Relaxed structures: Hf6C5O

Films of Hf6C5O with (010) faces were cut to different thicknesses. Each has the bulk's composition, and bare surfaces. Indices refer to the conventional cell of the ordered crystal (C2/m). On the cubic axes of the simpler crystal in which C and O aren't told apart, (010) is of the type {110}. The in-plane lattice was held at the bulk's, and all atoms relaxed.

Hf6C5O (C2/m), relaxed in PBEsol:
{"group": "C2/m", "cell": {"a": 5.633, "b": 9.751, "c": 5.63, "beta": 109.53}, "sites": [["C", "2a", 0, 0, 0], ["C", "4g", 0, 0.3333, 0], ["C", "4h", 0, 0.1671, 0.5], ["Hf", "4i", 0.2443, 0, 0.757], ["Hf", "8j", 0.2453, 0.1704, 0.247], ["O", "2d", 0, 0.5, 0.5]]}

Hf6C5O (C2/m), relaxed in r2SCAN+D3(BJ)-ATM:
{"group": "C2/m", "cell": {"a": 5.659, "b": 9.796, "c": 5.655, "beta": 109.54}, "sites": [["C", "2a", 0, 0, 0], ["C", "4g", 0, 0.3333, 0], ["C", "4h", 0, 0.1672, 0.5], ["Hf", "4i", 0.2435, 0, 0.7578], ["Hf", "8j", 0.2447, 0.1709, 0.2469], ["O", "2d", 0, 0.5, 0.5]]}

The (010) surface of Hf6C5O (C2/m), 4.9 Å film, relaxed in r2SCAN:
12
Lattice="5.6667 -0.0005 0 -1.8965 5.3442 0 0 0 16.3232" pbc="T T F"
C 0 0 6.592
Hf 3.803 1.374 6.598
C 1.885 2.672 6.591
Hf -0.032 3.97 6.598
O 2.833 0 8.162
Hf 0.934 1.342 8.162
C -0.948 2.672 8.162
Hf 2.836 4.002 8.162
C 0 0 9.732
Hf 3.803 1.374 9.725
C 1.885 2.672 9.732
Hf -0.032 3.97 9.725

The (010) surface of Hf6C5O (C2/m), 4.9 Å film, relaxed in PBEsol:
12
Lattice="5.6297 0.0001 0 -1.8836 5.3086 0 0 0 16.3232" pbc="T T F"
C 0 0 6.591
Hf 3.773 1.359 6.614
C 1.873 2.654 6.591
Hf -0.027 3.95 6.614
O 2.815 0 8.162
Hf 0.929 1.332 8.162
C -0.942 2.654 8.162
Hf 2.817 3.976 8.162
C 0 0 9.732
Hf 3.773 1.359 9.709
C 1.873 2.654 9.732
Hf -0.027 3.95 9.709

The (010) surface of Hf6C5O (C2/m), 4.9 Å film, relaxed in r2SCAN+D3(BJ)-ATM:
12
Lattice="5.6554 -0.0003 0 -1.8925 5.3334 0 0 0 16.3232" pbc="T T F"
C 0 0 6.59
Hf 3.794 1.37 6.598
C 1.881 2.667 6.59
Hf -0.031 3.963 6.598
O 2.828 0 8.162
Hf 0.933 1.339 8.162
C -0.946 2.667 8.162
Hf 2.83 3.994 8.162
C 0 0 9.733
Hf 3.794 1.37 9.725
C 1.881 2.667 9.733
Hf -0.031 3.963 9.725

The (010) surface of Hf6C5O (C2/m), 9.8 Å film, relaxed in r2SCAN:
24
Lattice="5.6667 -0.0005 0 -1.8965 5.3442 0 0 0 21.1985" pbc="T T F"
C 0 0 6.587
C 1.885 2.672 6.587
Hf 3.763 1.321 6.652
Hf 0.008 4.023 6.652
O 2.833 0 8.076
Hf 0.902 1.362 8.056
C -0.948 2.672 8.062
Hf 2.869 3.982 8.056
C 0 0 9.801
C 1.885 2.672 9.823
Hf 3.789 1.378 9.872
Hf -0.018 3.965 9.872
Hf 0.93 1.293 11.326
Hf 2.84 4.05 11.326
C 2.833 0 11.375
C -0.948 2.672 11.398
C 0 0 13.136
Hf 3.817 1.31 13.143
O 1.885 2.672 13.123
Hf -0.047 4.034 13.143
Hf 0.956 1.351 14.547
Hf 2.814 3.993 14.547
C 2.833 0 14.612
C -0.948 2.672 14.612

The (010) surface of Hf6C5O (C2/m), 9.8 Å film, relaxed in PBEsol:
24
Lattice="5.6297 0.0001 0 -1.8836 5.3086 0 0 0 21.1985" pbc="T T F"
C 0 0 6.595
C 1.873 2.654 6.596
Hf 3.741 1.315 6.683
Hf 0.005 3.994 6.683
O 2.815 0 8.108
Hf 0.901 1.349 8.095
C -0.942 2.654 8.103
Hf 2.845 3.959 8.095
C 0 0 9.794
C 1.873 2.654 9.811
Hf 3.765 1.365 9.861
Hf -0.019 3.944 9.861
Hf 0.923 1.289 11.337
Hf 2.823 4.019 11.337
C 2.815 0 11.387
C -0.942 2.654 11.404
C 0 0 13.095
Hf 3.787 1.305 13.104
O 1.873 2.654 13.09
Hf -0.041 4.003 13.104
Hf 0.947 1.34 14.516
Hf 2.799 3.969 14.516
C 2.815 0 14.603
C -0.942 2.654 14.604

The (010) surface of Hf6C5O (C2/m), 9.8 Å film, relaxed in r2SCAN+D3(BJ)-ATM:
24
Lattice="5.6554 -0.0003 0 -1.8925 5.3334 0 0 0 21.1985" pbc="T T F"
C 0 0 6.589
C 1.881 2.667 6.589
Hf 3.755 1.317 6.656
Hf 0.008 4.016 6.656
O 2.828 0 8.086
Hf 0.901 1.359 8.063
C -0.946 2.667 8.067
Hf 2.862 3.974 8.063
C 0 0 9.801
C 1.881 2.667 9.822
Hf 3.781 1.374 9.871
Hf -0.018 3.959 9.871
Hf 0.928 1.293 11.328
Hf 2.835 4.04 11.328
C 2.828 0 11.376
C -0.946 2.667 11.397
C 0 0 13.131
Hf 3.808 1.308 13.136
O 1.881 2.667 13.112
Hf -0.046 4.026 13.136
Hf 0.954 1.349 14.543
Hf 2.809 3.984 14.543
C 2.828 0 14.61
C -0.946 2.667 14.609

The (010) surface of Hf6C5O (C2/m), 14.6 Å film, relaxed in r2SCAN:
36
Lattice="5.6667 -0.0005 0 -1.8965 5.3442 0 0 0 26.0739" pbc="T T F"
C 0 0 6.561
Hf 3.764 1.324 6.636
C 1.885 2.672 6.565
Hf 0.006 4.019 6.636
Hf 0.903 1.36 8.046
Hf 2.867 3.984 8.046
O 2.833 0 8.069
C -0.948 2.672 8.054
C 0 0 9.785
Hf 3.791 1.375 9.834
C 1.885 2.672 9.793
Hf -0.021 3.969 9.834
Hf 0.937 1.303 11.34
Hf 2.833 4.041 11.34
C 2.833 0 11.391
C -0.948 2.672 11.404
C 0 0 13.037
Hf 3.831 1.304 13.037
O 1.885 2.672 13.037
Hf -0.061 4.04 13.037
C 2.833 0 14.683
Hf 0.937 1.303 14.734
C -0.948 2.672 14.67
Hf 2.833 4.041 14.734
Hf 3.791 1.375 16.239
Hf -0.021 3.969 16.239
C 0 0 16.289
C 1.885 2.672 16.281
O 2.833 0 18.005
Hf 0.903 1.36 18.028
C -0.948 2.672 18.02
Hf 2.867 3.984 18.028
Hf 3.764 1.324 19.438
Hf 0.006 4.019 19.438
C 0 0 19.513
C 1.885 2.672 19.509

The (010) surface of Hf6C5O (C2/m), 14.6 Å film, relaxed in PBEsol:
36
Lattice="5.6297 0.0001 0 -1.8836 5.3086 0 0 0 26.0739" pbc="T T F"
C 0 0 6.587
C 1.873 2.654 6.591
Hf 3.742 1.318 6.681
Hf 0.004 3.991 6.681
O 2.815 0 8.109
Hf 0.902 1.348 8.098
C -0.942 2.654 8.105
Hf 2.844 3.961 8.098
C 0 0 9.798
Hf 3.768 1.363 9.847
C 1.873 2.654 9.804
Hf -0.022 3.946 9.847
C 2.815 0 11.406
Hf 0.932 1.298 11.36
C -0.942 2.654 11.417
Hf 2.814 4.011 11.36
C 0 0 13.037
Hf 3.8 1.299 13.037
O 1.873 2.654 13.037
Hf -0.054 4.009 13.037
C 2.815 0 14.668
Hf 0.932 1.298 14.714
C -0.942 2.654 14.657
Hf 2.814 4.011 14.714
Hf 3.768 1.363 16.227
Hf -0.022 3.946 16.227
C 0 0 16.275
C 1.873 2.654 16.27
O 2.815 0 17.965
Hf 0.902 1.348 17.976
C -0.942 2.654 17.968
Hf 2.844 3.961 17.976
Hf 3.742 1.318 19.393
Hf 0.004 3.991 19.393
C 0 0 19.486
C 1.873 2.654 19.483

The (010) surface of Hf6C5O (C2/m), 14.6 Å film, relaxed in r2SCAN+D3(BJ)-ATM:
36
Lattice="5.6554 -0.0003 0 -1.8925 5.3334 0 0 0 26.0739" pbc="T T F"
C 0 0 6.569
Hf 3.756 1.321 6.644
C 1.881 2.667 6.572
Hf 0.007 4.012 6.644
O 2.828 0 8.082
Hf 0.902 1.357 8.057
C -0.946 2.667 8.063
Hf 2.861 3.976 8.057
C 0 0 9.79
Hf 3.783 1.371 9.839
C 1.881 2.667 9.798
Hf -0.02 3.962 9.839
Hf 0.935 1.301 11.344
Hf 2.828 4.032 11.344
C 2.828 0 11.394
C -0.946 2.667 11.407
C 0 0 13.037
Hf 3.822 1.302 13.037
O 1.881 2.667 13.037
Hf -0.059 4.031 13.037
C 2.828 0 14.68
Hf 0.935 1.301 14.729
C -0.946 2.667 14.667
Hf 2.828 4.032 14.729
Hf 3.783 1.371 16.235
Hf -0.02 3.962 16.235
C 0 0 16.284
C 1.881 2.667 16.276
O 2.828 0 17.991
Hf 0.902 1.357 18.017
C -0.946 2.667 18.011
Hf 2.861 3.976 18.017
Hf 3.756 1.321 19.43
Hf 0.007 4.012 19.43
C 0 0 19.505
C 1.881 2.667 19.502
